Relaxed structures: GeSi3O8

Biaxial strain was applied to GeSi3O8 in the (001) plane. Positive strain is tensile. Indices refer to the conventional cell of the ordered crystal (Immm). On the tetragonal axes of the simpler crystal in which Si and Ge aren't told apart, (001) is of the type {110}. The atoms and the rest of the lattice relaxed, so that the only stress is the imposed one.

GeSi3O8 (Immm), -1.5% biaxial strain in the (001) plane, relaxed in PBEsol (VASP):
{"group": "Immm", "cell": {"a": 5.39, "b": 5.9, "c": 6.066}, "sites": [["Ge", "2a", 0, 0, 0], ["O", "4i", 0, 0, 0.3112], ["O", "4j", 0, 0.5, 0.1913], ["O", "8n", 0.2385, 0.3012, 0.5], ["Si", "2b", 0, 0.5, 0.5], ["Si", "4f", 0.2493, 0, 0.5]]}

GeSi3O8 (Immm), -1.5% biaxial strain in the (001) plane, relaxed in PBE (SIESTA):
{"group": "Immm", "cell": {"a": 5.463, "b": 5.966, "c": 6.138}, "sites": [["Ge", "2a", 0, 0, 0], ["O", "4i", 0, 0, 0.3126], ["O", "4j", 0, 0.5, 0.1901], ["O", "8n", 0.2369, 0.3014, 0.5], ["Si", "2b", 0, 0.5, 0.5], ["Si", "4f", 0.2494, 0, 0.5]]}

GeSi3O8 (Immm), -0.75% biaxial strain in the (001) plane, relaxed in PBEsol (VASP):
{"group": "Immm", "cell": {"a": 5.431, "b": 5.945, "c": 6.052}, "sites": [["Ge", "2a", 0, 0, 0], ["O", "4i", 0, 0, 0.3115], ["O", "4j", 0, 0.5, 0.1912], ["O", "8n", 0.2386, 0.3015, 0.5], ["Si", "2b", 0, 0.5, 0.5], ["Si", "4f", 0.2493, 0, 0.5]]}

GeSi3O8 (Immm), -0.75% biaxial strain in the (001) plane, relaxed in PBE (SIESTA):
{"group": "Immm", "cell": {"a": 5.505, "b": 6.011, "c": 6.126}, "sites": [["Ge", "2a", 0, 0, 0], ["O", "4i", 0, 0, 0.3129], ["O", "4j", 0, 0.5, 0.19], ["O", "8n", 0.237, 0.3018, 0.5], ["Si", "2b", 0, 0.5, 0.5], ["Si", "4f", 0.2493, 0, 0.5]]}

GeSi3O8 (Immm), +0.75% biaxial strain in the (001) plane, relaxed in PBEsol (VASP):
{"group": "Immm", "cell": {"a": 5.513, "b": 6.024, "c": 6.035}, "sites": [["Ge", "2a", 0, 0, 0], ["O", "4g", 0, 0.3121, 0], ["O", "4h", 0, 0.1911, 0.5], ["O", "8m", 0.2387, 0.5, 0.3022], ["Si", "2b", 0, 0.5, 0.5], ["Si", "4f", 0.2493, 0.5, 0]]}

GeSi3O8 (Immm), +0.75% biaxial strain in the (001) plane, relaxed in PBE (SIESTA):
{"group": "Immm", "cell": {"a": 5.588, "b": 6.102, "c": 6.102}, "sites": [["Ge", "2a", 0, 0, 0], ["O", "4g", 0, 0.3135, 0], ["O", "4h", 0, 0.19, 0.5], ["O", "8m", 0.2371, 0.5, 0.3025], ["Si", "2b", 0, 0.5, 0.5], ["Si", "4f", 0.2493, 0.5, 0]]}

GeSi3O8 (Immm), +1.5% biaxial strain in the (001) plane, relaxed in PBEsol (VASP):
{"group": "Immm", "cell": {"a": 5.554, "b": 6.011, "c": 6.08}, "sites": [["Ge", "2a", 0, 0, 0], ["O", "4g", 0, 0.3124, 0], ["O", "4h", 0, 0.191, 0.5], ["O", "8m", 0.2388, 0.5, 0.3025], ["Si", "2b", 0, 0.5, 0.5], ["Si", "4f", 0.2493, 0.5, 0]]}

GeSi3O8 (Immm), +1.5% biaxial strain in the (001) plane, relaxed in PBE (SIESTA):
{"group": "Immm", "cell": {"a": 5.629, "b": 6.09, "c": 6.148}, "sites": [["Ge", "2a", 0, 0, 0], ["O", "4g", 0, 0.3137, 0], ["O", "4h", 0, 0.19, 0.5], ["O", "8m", 0.2371, 0.5, 0.3028], ["Si", "2b", 0, 0.5, 0.5], ["Si", "4f", 0.2493, 0.5, 0]]}

GeSi3O8 (Immm), +1.5% biaxial strain in the (001) plane, other dimensions held, relaxed in PBEsol (VASP):
{"group": "Immm", "cell": {"a": 5.554, "b": 6.038, "c": 6.08}, "sites": [["Ge", "2a", 0, 0, 0], ["O", "4g", 0, 0.3126, 0], ["O", "4h", 0, 0.1907, 0.5], ["O", "8m", 0.2387, 0.5, 0.3027], ["Si", "2b", 0, 0.5, 0.5], ["Si", "4f", 0.2493, 0.5, 0]]}

GeSi3O8 (Immm), +1.5% biaxial strain in the (001) plane, other dimensions held, relaxed in PBE (SIESTA):
{"group": "Immm", "cell": {"a": 5.629, "b": 6.114, "c": 6.148}, "sites": [["Ge", "2a", 0, 0, 0], ["O", "4g", 0, 0.3139, 0], ["O", "4h", 0, 0.1897, 0.5], ["O", "8m", 0.237, 0.5, 0.3029], ["Si", "2b", 0, 0.5, 0.5], ["Si", "4f", 0.2493, 0.5, 0]]}
